Relaxed structures: Pt3SeTe5

Films of Pt3SeTe5 with (10-10) faces were cut to different thicknesses. Each has the bulk's composition, and bare surfaces. Indices refer to the conventional cell of the ordered crystal (P31m). On the hexagonal axes of the simpler crystal in which Se and Te aren't told apart, (10-10) is of the type {11-20}. The in-plane lattice was held at the bulk's, and all atoms relaxed.

Pt3SeTe5 (P31m), relaxed in PBEsol (VASP):
{"group": "P31m", "cell": {"a": 6.924, "c": 5.123}, "sites": [["Pt", "3c", 0, 0.3296, 0.997], ["Se", "1a", 0, 0, 0.7587], ["Te", "2b", "1/3", "2/3", 0.7324], ["Te", "3c", 0, 0.6637, 0.2618]]}

The (10-10) surface of Pt3SeTe5 (P31m), 6.0 Å film, relaxed in r2SCAN (VASP):
9
Lattice="6.9259 0 0 0 5.4803 0 0 0 17.053" pbc="T T F"
Te 6.799 1.375 6.594
Te 2.462 4.078 6.645
Pt 4.584 0.06 6.887
Pt 1.172 0.007 8.527
Se 3.301 1.456 8.527
Te 5.929 3.951 8.527
Pt 4.584 0.06 10.166
Te 2.462 4.078 10.408
Te 6.799 1.375 10.46

The (10-10) surface of Pt3SeTe5 (P31m), 6.0 Å film, relaxed in PBEsol (VASP):
9
Lattice="6.9237 0 0 0 5.1227 0 0 0 17.053" pbc="T T F"
Te 6.81 1.329 6.576
Te 2.454 3.73 6.671
Pt 4.581 0.05 6.833
Pt 1.174 0.018 8.527
Se 3.306 1.495 8.527
Te 5.911 3.637 8.527
Pt 4.581 0.05 10.221
Te 2.454 3.73 10.382
Te 6.81 1.329 10.477

The (10-10) surface of Pt3SeTe5 (P31m), 12.1 Å film, relaxed in r2SCAN (VASP):
18
Lattice="6.9259 0 0 0 5.4803 0 0 0 23.0898" pbc="T T F"
Te 0 1.189 6.492
Te 2.381 4.376 6.459
Pt 4.619 0.122 6.9
Te 5.853 4.05 8.544
Pt 1.18 5.465 8.599
Se 3.364 1.314 8.654
Te 6.876 1.355 10.533
Pt 4.585 5.455 10.509
Te 2.307 4.075 10.568
Te 5.77 4.075 12.522
Te 3.413 1.355 12.557
Pt 1.123 5.455 12.58
Se 6.827 1.314 14.436
Te 2.39 4.05 14.545
Pt 4.643 5.465 14.49
Pt 1.156 0.122 16.19
Te 3.463 1.189 16.598
Te 5.844 4.376 16.631

The (10-10) surface of Pt3SeTe5 (P31m), 12.1 Å film, relaxed in PBEsol (VASP):
18
Lattice="6.9237 0 0 0 5.1227 0 0 0 23.0898" pbc="T T F"
Te 6.913 1.207 6.521
Te 2.404 3.946 6.548
Pt 4.611 0.116 6.892
Te 5.855 3.706 8.547
Se 3.354 1.325 8.647
Pt 1.176 5.119 8.597
Te 6.867 1.333 10.532
Pt 4.583 5.111 10.504
Te 2.316 3.751 10.556
Te 5.778 3.751 12.533
Te 3.405 1.333 12.558
Pt 1.121 5.111 12.586
Se 6.816 1.325 14.443
Te 2.394 3.706 14.543
Pt 4.638 5.119 14.493
Pt 1.149 0.116 16.198
Te 5.866 3.946 16.542
Te 3.452 1.207 16.569

The (10-10) surface of Pt3SeTe5 (P31m), 18.1 Å film, relaxed in r2SCAN (VASP):
27
Lattice="6.9259 0 0 0 5.4803 0 0 0 29.1267" pbc="T T F"
Te 0.003 1.244 6.537
Te 2.39 4.42 6.469
Pt 4.628 0.156 6.928
Pt 1.189 0.011 8.621
Te 5.865 4.069 8.556
Se 3.375 1.334 8.696
Pt 4.591 5.461 10.543
Te 6.887 1.371 10.571
Te 2.308 4.077 10.576
Te 5.753 4.073 12.535
Te 3.441 1.345 12.581
Pt 1.126 5.449 12.595
Se 6.908 1.199 14.563
Te 2.315 4.071 14.563
Pt 4.63 5.433 14.563
Te 3.441 1.345 16.545
Pt 1.126 5.449 16.531
Te 5.753 4.073 16.592
Te 6.887 1.371 18.556
Te 2.308 4.077 18.551
Pt 4.591 5.461 18.584
Se 3.375 1.334 20.431
Pt 1.189 0.011 20.506
Te 5.865 4.069 20.571
Pt 4.628 0.156 22.198
Te 0.003 1.244 22.59
Te 2.39 4.42 22.657

The (10-10) surface of Pt3SeTe5 (P31m), 18.1 Å film, relaxed in PBEsol (VASP):
27
Lattice="6.9237 0 0 0 5.1227 0 0 0 29.1267" pbc="T T F"
Te 0 1.225 6.549
Te 2.38 4.025 6.514
Pt 4.616 0.126 6.911
Pt 1.188 0.015 8.617
Te 5.864 3.722 8.564
Se 3.376 1.328 8.689
Pt 4.59 5.117 10.537
Te 6.889 1.345 10.568
Te 2.315 3.747 10.568
Te 5.755 3.75 12.542
Te 3.439 1.333 12.58
Pt 1.128 5.105 12.593
Se 6.91 1.201 14.563
Te 2.312 3.744 14.563
Pt 4.631 5.096 14.563
Te 3.439 1.333 16.546
Pt 1.128 5.105 16.533
Te 5.755 3.75 16.585
Te 6.889 1.345 18.559
Te 2.315 3.747 18.559
Pt 4.59 5.117 18.589
Se 3.376 1.328 20.438
Pt 1.188 0.015 20.51
Te 5.864 3.722 20.562
Pt 4.616 0.126 22.216
Te 0 1.225 22.578
Te 2.38 4.025 22.612
